Relaxed structures: CdS

Films of CdS with (11-20) faces were cut to different thicknesses. Each has the bulk's composition, and bare surfaces. The in-plane lattice was held at the bulk's, and all atoms relaxed.

The (11-20) surface of CdS (P63mc), 12.4 Å film, relaxed in PBEsol (VASP):
24
Lattice="6.721 0 0 0 7.153 0 0 0 23.3244" pbc="T T F"
S 5.897 1.313 6.34
S 2.536 5.84 6.34
Cd 3.597 0.797 6.974
Cd 0.236 6.356 6.974
Cd 6.654 2.402 8.461
Cd 3.294 4.751 8.461
S 2.481 2.356 8.583
S 5.842 4.797 8.583
S 5.837 1.209 10.576
S 2.477 5.944 10.576
Cd 3.299 1.188 10.688
Cd 6.659 5.965 10.688
Cd 6.659 2.389 12.636
Cd 3.299 4.764 12.636
S 2.477 2.367 12.748
S 5.837 4.786 12.748
S 5.842 1.221 14.741
S 2.481 5.932 14.741
Cd 3.294 1.175 14.863
Cd 6.654 5.978 14.863
Cd 0.236 2.779 16.35
Cd 3.597 4.374 16.35
S 2.536 2.263 16.984
S 5.897 4.89 16.984
